LiCo6Pb4 (R-3m)

The starting structure is that of LiFe6Ge4 (R-3m), with Fe replaced by Co, and Ge replaced by Pb.

VASP relaxed the atoms and the lattice in PBE, with PBE PAW potentials (Li_sv, Co, Pb_d), a 520 eV cutoff, Gaussian smearing of 0.1 eV and 5×5×5 k-points along the computed cell's own vectors. The spins are collinear and spin–orbit coupling is left out, so no moment has an orbital part. An atom's moment is the part within a sphere round it, so the atoms' moments needn't add up to the cell's. In a test, such moments on V to Ni lay typically 0.2 to 0.4 μB from measured ordered moments. In a test, a search of spin orders like the one below ended with antiparallel spins for three in four known antiferromagnets, and with parallel ones for seven in eight ferromagnets.

Computing times, on virtual CPUs of a shared Intel Xeon server
Method | k-points | Work | Runs | Total CPU time
PBE (VASP) | 5×5×5 | 1 cell of 22 atoms, relaxed | 9 | 8.8 h
A total includes any relaxation, mostly from another method's geometry, and further runs for band edges, spin states, other properties or references, whose cells and meshes can differ.

A machine-learned potential finds that the relaxed structure, once disturbed, distorts and gains about 37 meV per atom or more. The PBE formation energy is against the pure elements, each relaxed by the same method, and has no fitted corrections. In a test on known compounds, such values lay typically 0.05 eV per atom from measured enthalpies, and over 0.18 in one case of ten.

The crystal is trigonal (R-3m). Its 22-atom cell in JSON:
{"lattice_angstrom": [[-5.5658, 0.0, 0.0], [2.7829, -4.8201, 0.0], [2.7829, -1.6067, 13.7726]], "species": ["Li", "Li", "Co", "Co", "Co", "Co", "Co", "Co", "Co", "Co", "Co", "Co", "Co", "Co", "Pb", "Pb", "Pb", "Pb", "Pb", "Pb", "Pb", "Pb"], "fractional": [[0.0, 0.0, 0.0], [0.5, 0.5, 0.5], [0.5771, 0.4229, 0.1683], [0.9229, 0.514, 0.3317], [0.486, 0.0771, 0.3317], [0.9229, 0.0771, 0.3317], [0.014, 0.4229, 0.1683], [0.5771, 0.986, 0.1683], [0.0771, 0.9229, 0.6683], [0.4229, 0.014, 0.8317], [0.986, 0.5771, 0.8317], [0.4229, 0.5771, 0.8317], [0.514, 0.9229, 0.6683], [0.0771, 0.486, 0.6683], [0.4374, 0.5626, 0.3123], [0.337, 0.663, 0.0108], [0.163, 0.837, 0.4892], [0.0626, 0.9374, 0.1877], [0.9374, 0.0626, 0.8123], [0.837, 0.163, 0.5108], [0.663, 0.337, 0.9892], [0.5626, 0.4374, 0.6877]]}

Spin moments in μB, in the same order of atoms:
PBE: 0.00 0.00 1.35 1.35 1.35 1.35 1.35 1.35 −1.35 −1.35 −1.35 −1.35 −1.35 −1.35 −0.04 −0.01 −0.01 −0.04 0.04 0.01 0.01 0.04

Property | Method and value
Net spin moment of the 22-atom cell | PBE gives 0.00 μB
Formation energy | PBE gives 0.345 eV/atom
Volume | PBE gives 16.80 Å³ per atom

In PBE the state given has antiparallel spins that cancel, and no gap or one of under 0.1 eV. Its spins started with sizes of 2.5 μB on Co. The cell was doubled to hold this order. The crystal was first relaxed from a start with parallel spins, and two other patterns of signs were then tried at that geometry. The lower lay 10 meV per atom of Co below the first state, so it was relaxed in its turn and is the one given. The first had parallel spins, with a net moment of 15.14 μB for this cell. So small a difference leaves the true order open. The relaxation kept the symmetry of the atoms and their starting spins. Any distortions of under 0.02 Å were then averaged out.

As the formation energy is positive, the crystal is unstable against its elements in this method.